Relaxed structures: GeSnO3

Hydrostatic pressure was applied to GeSnO3. The atoms and the lattice relaxed at each pressure.

GeSnO3 (Amm2), unstable to distortion according to a learned potential, relaxed in PBE (GPAW):
{"group": "Amm2", "cell": {"a": 4.003, "b": 5.81, "c": 5.915}, "sites": [["Ge", "2a", 0, 0, 0.908], ["O", "2a", 0, 0, 0.5806], ["O", "4e", 0.5, 0.2182, 0.8067], ["Sn", "2b", 0.5, 0, 0.5051]]}

GeSnO3 (Amm2), at 2.5 GPa, relaxed in PBE (GPAW):
{"group": "Amm2", "cell": {"a": 3.979, "b": 5.785, "c": 5.852}, "sites": [["Ge", "2a", 0, 0, 0.9108], ["O", "2a", 0, 0, 0.5799], ["O", "4e", 0.5, 0.2176, 0.8061], ["Sn", "2b", 0.5, 0, 0.504]]}

GeSnO3 (Amm2), at 5 GPa, relaxed in PBE (GPAW):
{"group": "Amm2", "cell": {"a": 3.956, "b": 5.766, "c": 5.792}, "sites": [["Ge", "2a", 0, 0, 0.9135], ["O", "2a", 0, 0, 0.5793], ["O", "4e", 0.5, 0.2167, 0.8057], ["Sn", "2b", 0.5, 0, 0.5027]]}

GeSnO3 (Amm2), at 7.5 GPa, relaxed in PBE (GPAW):
{"group": "Amm2", "cell": {"a": 3.934, "b": 5.752, "c": 5.735}, "sites": [["Ge", "2a", 0, 0, 0.9161], ["O", "2a", 0, 0, 0.5787], ["O", "4e", 0.5, 0.2157, 0.8056], ["Sn", "2b", 0.5, 0, 0.5011]]}
